Relaxed structures: Cd2SSe

Films of Cd2SSe with (11-20) faces were cut to different thicknesses. Each has the bulk's composition, and bare surfaces. Indices refer to the conventional cell of the ordered crystal (R-3m). On the cubic axes of the simpler crystal in which S and Se aren't told apart, (11-20) is of the type {110}. The in-plane lattice was held at the bulk's, and all atoms relaxed.

The (11-20) surface of Cd2SSe (R-3m), 3.9 Å film, relaxed in PBEsol (Quantum ESPRESSO):
8
Lattice="6.7715 0.0001 0 -2.2483 6.373 0 0 0 14.952" pbc="T T F"
Se -1.124 3.186 6.236
S 3.386 0 6.454
Cd 1.162 1.542 6.991
Cd 3.362 4.831 6.991
Cd 4.486 1.644 7.961
Cd 0.038 4.729 7.961
S 2.262 3.187 8.498
Se 0 0 8.716

The (11-20) surface of Cd2SSe (R-3m), 5.9 Å film, relaxed in PBEsol (Quantum ESPRESSO):
12
Lattice="6.7715 0.0001 0 -2.2483 6.373 0 0 0 16.9041" pbc="T T F"
Se -1.124 3.186 6.467
S 3.386 0 6.579
Cd 1.227 1.582 6.624
Cd 3.296 4.791 6.624
Se 0 0 8.452
Cd 4.481 1.601 8.452
S 2.262 3.187 8.452
Cd 0.043 4.772 8.452
S 3.386 0 10.325
Cd 1.227 1.582 10.28
Cd 3.296 4.791 10.28
Se -1.124 3.186 10.437

The (11-20) surface of Cd2SSe (R-3m), 7.8 Å film, relaxed in PBEsol (Quantum ESPRESSO):
16
Lattice="6.7715 0.0001 0 -2.2483 6.373 0 0 0 18.8561" pbc="T T F"
Se -1.124 3.186 6.291
S 3.386 0 6.503
Cd 1.188 1.584 6.805
Cd 3.336 4.789 6.805
Cd 4.484 1.627 8.125
Cd 0.039 4.746 8.125
S 2.262 3.187 8.461
Se 0 0 8.565
Se -1.124 3.186 10.291
S 3.386 0 10.395
Cd 1.163 1.56 10.731
Cd 3.36 4.813 10.731
Cd 4.46 1.603 12.051
Cd 0.064 4.77 12.051
S 2.262 3.187 12.353
Se 0 0 12.565
